ZrAlInC (P-6m2)

This crystal was built from ZrTiInC (P-6m2; itself made from Ti2AlC by substitution) by replacing Ti by Al.

We optimised the atoms and lattice with plane-wave r2SCAN in VASP, keeping the symmetry. For comparison we relaxed it with PBEsol (GPAW) and the machine-learned potential PET-OMat-S.

Computing times, on virtual CPUs of a shared server
Method | k-points | One run
r2SCAN (VASP) | 13×13×3 | not given
PBEsol (GPAW) | 13×13×3 | 2.1 min on 2 CPUs
LAK (VASP) | 13×13×3 | not given
PET-OMat-S | n/a | under 1 s on 1 CPU
One run is the wall time to compute the 8-atom cell from scratch, at fixed geometry with those k-points, plus any analysis of its bands, orbitals and charges, which differs between methods.

A machine-learned potential finds that this structure, once disturbed, distorts and gains at least 25 meV per atom. The density of states is a broadened average over interpolated bands, and can be 20% or more from the value at the Fermi level itself. The formation energy's elemental references include diamond-cubic C.

data_ZrAlInC
_symmetry_space_group_name_H-M 'P-6m2'
_symmetry_Int_Tables_number 187
_cell_length_a 3.287
_cell_length_b 3.287
_cell_length_c 14.358
_cell_angle_alpha 90
_cell_angle_beta 90
_cell_angle_gamma 120
loop_
_atom_site_label
_atom_site_fract_x
_atom_site_fract_y
_atom_site_fract_z
C1 0 0 0.266
Al1 0.6667 0.3333 0.3296
Zr1 0.3333 0.6667 0.1743
In1 0.3333 0.6667 0.5
In2 0.6667 0.3333 0

Property | r2SCAN | PBEsol | PET-OMat-S
Formation energy (eV/atom) | −0.350 | −0.300 | −0.283
Volume per atom (Å³) | 16.79 | 16.42 | 17.02
Density of states at E_F (states/eV per atom) | 0.51 | 0.54 | n/a

It has no band gap in r2SCAN, and the states at the Fermi level are mainly Zr d.

At 0 K, PET-OMat-S finds it unstable, with imaginary vibration at the zone centre (down to 26i cm⁻¹).